Fe2Ni9Pb (P4/mmm)

Fe2Ni9Pb was modelled from Fe2Ni9Ge (P4/mmm) by replacing Ge by Pb.

How was it computed?
The geometry is from r2SCAN (500 eV cutoff) under symmetry constraints. Values from the hybrid HSE06 and PBEsol follow a separate relaxation.

Computing times, on virtual CPUs of a shared AMD EPYC server
Method | k-points | One run
r2SCAN | 9×9×3 | 2.3 min on 1 CPU
PBEsol | 9×9×3 | 79 s on 1 CPU
r2SCAN+rVV10 | 9×9×3 | 67 s on 1 CPU
HSE06 | 9×9×3 | 1.9 min on 16 CPUs
PBEsol+DMFT (w2dynamics) | 10×10×4 | not given
One run is the wall time to compute the 12-atom cell from scratch, at fixed geometry with those k-points, plus any analysis of its bands, orbitals and charges, which differs between methods. DMFT's k-points and times are for primitive cells, which can have fewer atoms, and one run covers its bands and all the iterations of its loop.

r2SCAN tends to overstate a metal's moments. HSE06 tends to make a metal's bands too wide and its moments too large, so a GGA is often nearer to measurement. Bulk Fe2Ni9Pb was computed with parallel spins. At its relaxed geometry under PBEsol, the lower of two antiparallel starts ends within 15 meV per magnetic atom, so the true order is left open.

Where are the atoms?
data_Fe2Ni9Pb
_symmetry_space_group_name_H-M 'P4/mmm'
_symmetry_Int_Tables_number 123
_cell_length_a 3.61
_cell_length_b 3.61
_cell_length_c 10.792
_cell_angle_alpha 90
_cell_angle_beta 90
_cell_angle_gamma 90
loop_
_atom_site_label
_atom_site_fract_x
_atom_site_fract_y
_atom_site_fract_z
Fe1 0 0 0.342
Ni1 0.5 0.5 0
Ni2 0 0.5 0.5
Ni3 0.5 0.5 0.3416
Ni4 0 0.5 0.1874
Pb1 0 0 0

What is known of its stability?
At 0 K, PBEsol finds no imaginary vibration at the zone centre.

What does the calculation predict?
Property | Method and value
Formation energy (eV/atom) | r2SCAN gives −0.009, HSE06 gives −0.125, PBEsol gives 0.008
Spin moment per atom (μB) | r2SCAN gives 0.96, HSE06 gives 1.11, PBEsol gives 0.85
Volume per atom (Å³) | r2SCAN gives 11.72, HSE06 gives 12.03, PBEsol gives 11.48
Bulk modulus (GPa) | r2SCAN gives 188, PBEsol gives 197

It has no band gap in r2SCAN, and the states at the Fermi level are mainly Ni d. It has none in HSE06 either. Dynamical mean-field theory (PBEsol+DMFT in w2dynamics; U = 6.6 eV and J = 0.82 eV on Fe d; U = 8.5 eV and J = 0.93 eV on Ni d) describes the paramagnet at 600 K. Such results depend on U and J. The paramagnet is a bad metal, in which d electrons of Fe scatter too strongly to form quasiparticles, so it has no mass enhancement. It has unscreened d moments of up to 2.6 μB.